Computed properties of MgNi3O4 (R-3m)

This crystal was built from MgO (Fm-3m) by replacing 75% of the Mg by Ni in an ordered pattern.

Method
VASP relaxed the cell in PBEsol, with PBE PAW potentials (O, Mg, Ni), a 520 eV cutoff, Gaussian smearing of 0.02 eV. A copy was also relaxed with the machine-learned potential PET-OMat-S.

Computing times, on virtual CPUs of a shared server
Method | k-points | One run
PBEsol (VASP) | 7×7×7 | 3.5 min on 6 CPUs
PET-OMat-S | n/a | under 1 s on 1 CPU
One run is the wall time to compute the 16-atom cell from scratch, at fixed geometry with those k-points, plus any analysis of its bands, orbitals and charges, which differs between methods.

To within 0.02 Å, the relaxed crystal has the higher symmetry Pm-3m. In a test of crystals so near a higher symmetry, about one in twenty had stopped over 1 meV per atom short of its minimum. Bulk MgNi3O4 was computed with one antiparallel order, which can lower its symmetry. At its relaxed geometry under PBEsol, the parallel order ends about 270 meV per magnetic atom higher, and no other order was tried.

Structure
data_MgNi3O4
_symmetry_space_group_name_H-M 'R-3m'
_symmetry_Int_Tables_number 166
_cell_length_a 5.854
_cell_length_b 5.854
_cell_length_c 7.145
_cell_angle_alpha 90
_cell_angle_beta 90
_cell_angle_gamma 120
loop_
_atom_site_label
_atom_site_fract_x
_atom_site_fract_y
_atom_site_fract_z
O1 0 0.5 0
O2 0 0 0
Ni1 0 0.5 0.5
Mg1 0 0 0.5

Mg has 6 O at 2.07 Å; Ni has 6 O at 2.07 Å.

Properties
Property | PBEsol | PET-OMat-S
Band gap (eV) | 0.73 | n/a
Formation energy (eV/atom) | −1.246 | n/a
Volume per atom (Å³) | 8.83 | 9.48
Bulk modulus (GPa) | 208 | 169
Harmonic-mean electron mass (m_e) | 1.190 | n/a
Shear modulus (GPa) | 96 | 92
Debye temperature from elasticity (K) | 631 | 624

In PBEsol the gap is indirect; the valence edge is mainly Ni d and O p; the conduction edge is mainly Ni d. In Quantum ESPRESSO, PBEsol gives a band gap of 0.62 eV.

Stability
At 0 K, PET-OMat-S finds no imaginary vibration at the zone centre.